Relaxed structures: Ga2TeSe

In Ga2TeSe, one Te atom in 8 was replaced by As, Sb or Bi. All runs used one cell of 32 atoms, in which the atoms and the lattice relaxed.

As substituting for Te in Ga2TeSe (P-6m2), 1 in 8, relaxed in PBE+D3(BJ):
{"group": "P3m1", "cell": {"a": 7.867, "c": 15.893}, "sites": [["As", "1a", 0, 0, 0.8401], ["Ga", "1a", 0, 0, 0.4248], ["Ga", "1a", 0, 0, 0.5795], ["Ga", "1c", "2/3", "1/3", 0.0752], ["Ga", "1c", "2/3", "1/3", 0.9222], ["Ga", "3d", 0.153, 0.3061, 0.9186], ["Ga", "3d", 0.1653, 0.3305, 0.0721], ["Ga", "3d", 0.5004, 0.0007, 0.4248], ["Ga", "3d", 0.5007, 0.0014, 0.5795], ["Se", "1b", "1/3", "2/3", 0.3564], ["Se", "1b", "1/3", "2/3", 0.6469], ["Se", "3d", 0.3325, 0.1662, 0.6486], ["Se", "3d", 0.3333, 0.1666, 0.3556], ["Te", "1a", 0, 0, 0.1595], ["Te", "3d", 0.0023, 0.5011, 0.1567], ["Te", "3d", 0.003, 0.5015, 0.8426]]}

Sb substituting for Te in Ga2TeSe (P-6m2), 1 in 8, relaxed in PBE+D3(BJ):
{"group": "P3m1", "cell": {"a": 7.883, "c": 16.047}, "sites": [["Ga", "1a", 0, 0, 0.4238], ["Ga", "1a", 0, 0, 0.5769], ["Ga", "1c", "2/3", "1/3", 0.0759], ["Ga", "1c", "2/3", "1/3", 0.924], ["Ga", "3d", 0.1573, 0.3147, 0.9235], ["Ga", "3d", 0.1659, 0.3317, 0.0752], ["Ga", "3d", 0.5, 0.0001, 0.4238], ["Ga", "3d", 0.5002, 0.0004, 0.5769], ["Sb", "1a", 0, 0, 0.8302], ["Se", "1b", "1/3", "2/3", 0.3557], ["Se", "1b", "1/3", "2/3", 0.6447], ["Se", "3d", 0.3332, 0.1666, 0.645], ["Se", "3d", 0.3334, 0.1667, 0.3556], ["Te", "1a", 0, 0, 0.1603], ["Te", "3d", 0.0007, 0.5004, 0.1582], ["Te", "3d", 0.0038, 0.5019, 0.8446]]}

Bi substituting for Te in Ga2TeSe (P-6m2), 1 in 8, spin-polarized, relaxed in PBE+D3(BJ):
{"group": "P3m1", "cell": {"a": 7.849, "c": 16.313}, "sites": [["Bi", "1a", 0, 0, 0.8236], ["Ga", "1a", 0, 0, 0.4232], ["Ga", "1a", 0, 0, 0.5734], ["Ga", "1c", "2/3", "1/3", 0.076], ["Ga", "1c", "2/3", "1/3", 0.9267], ["Ga", "3d", 0.0006, 0.5003, 0.4235], ["Ga", "3d", 0.001, 0.5005, 0.5739], ["Ga", "3d", 0.1577, 0.3154, 0.9283], ["Ga", "3d", 0.1657, 0.3314, 0.0772], ["Se", "1b", "1/3", "2/3", 0.3554], ["Se", "1b", "1/3", "2/3", 0.6426], ["Se", "3d", 0.3337, 0.1668, 0.356], ["Se", "3d", 0.3337, 0.1668, 0.6413], ["Te", "1a", 0, 0, 0.1617], ["Te", "3d", 0.004, 0.502, 0.8468], ["Te", "3d", 0.5002, 0.0005, 0.1588]]}
